Relaxed structures: NbSeTe

Biaxial strain was applied to NbSeTe in the (0001) plane. Positive strain is tensile. The atoms and the rest of the lattice relaxed, so that the only stress is the imposed one.

NbSeTe (P3m1), +0.75% biaxial strain in the (0001) plane, relaxed in PBE+D3(BJ) (GPAW):
{"group": "P3m1", "cell": {"a": 3.539, "c": 25.389}, "sites": [["Nb", "1a", 0, 0, 0.2448], ["Nb", "1a", 0, 0, 0.7506], ["Nb", "1a", 0, 0, 0.9995], ["Nb", "1b", "1/3", "2/3", 0.4966], ["Se", "1a", 0, 0, 0.4338], ["Se", "1b", "1/3", "2/3", 0.0637], ["Se", "1b", "1/3", "2/3", 0.9356], ["Se", "1c", "2/3", "1/3", 0.6874], ["Te", "1a", 0, 0, 0.5718], ["Te", "1c", "2/3", "1/3", 0.1716], ["Te", "1c", "2/3", "1/3", 0.3194], ["Te", "1c", "2/3", "1/3", 0.8251]]}

NbSeTe (P3m1), +1.5% biaxial strain in the (0001) plane, relaxed in PBE+D3(BJ) (GPAW):
{"group": "P3m1", "cell": {"a": 3.565, "c": 25.305}, "sites": [["Nb", "1a", 0, 0, 0.2447], ["Nb", "1a", 0, 0, 0.7507], ["Nb", "1a", 0, 0, 0.9995], ["Nb", "1b", "1/3", "2/3", 0.4965], ["Se", "1a", 0, 0, 0.4339], ["Se", "1b", "1/3", "2/3", 0.0636], ["Se", "1b", "1/3", "2/3", 0.9358], ["Se", "1c", "2/3", "1/3", 0.6878], ["Te", "1a", 0, 0, 0.5716], ["Te", "1c", "2/3", "1/3", 0.1717], ["Te", "1c", "2/3", "1/3", 0.3192], ["Te", "1c", "2/3", "1/3", 0.8251]]}

NbSeTe (P3m1), +2.25% biaxial strain in the (0001) plane, relaxed in PBE+D3(BJ) (GPAW):
{"group": "P3m1", "cell": {"a": 3.592, "c": 25.205}, "sites": [["Nb", "1a", 0, 0, 0.2447], ["Nb", "1a", 0, 0, 0.7507], ["Nb", "1a", 0, 0, 0.9994], ["Nb", "1b", "1/3", "2/3", 0.4965], ["Se", "1a", 0, 0, 0.4341], ["Se", "1b", "1/3", "2/3", 0.0634], ["Se", "1b", "1/3", "2/3", 0.9358], ["Se", "1c", "2/3", "1/3", 0.6879], ["Te", "1a", 0, 0, 0.5716], ["Te", "1c", "2/3", "1/3", 0.1718], ["Te", "1c", "2/3", "1/3", 0.319], ["Te", "1c", "2/3", "1/3", 0.8249]]}

NbSeTe (P3m1), +2.25% biaxial strain in the (0001) plane, other dimensions held, relaxed in PBE+D3(BJ) (GPAW):
{"group": "P3m1", "cell": {"a": 3.592, "c": 25.474}, "sites": [["Nb", "1a", 0, 0, 0.2446], ["Nb", "1a", 0, 0, 0.7507], ["Nb", "1a", 0, 0, 0.9997], ["Nb", "1b", "1/3", "2/3", 0.4963], ["Se", "1a", 0, 0, 0.4345], ["Se", "1b", "1/3", "2/3", 0.0632], ["Se", "1b", "1/3", "2/3", 0.9366], ["Se", "1c", "2/3", "1/3", 0.6885], ["Te", "1a", 0, 0, 0.5708], ["Te", "1c", "2/3", "1/3", 0.1723], ["Te", "1c", "2/3", "1/3", 0.3183], ["Te", "1c", "2/3", "1/3", 0.8244]]}
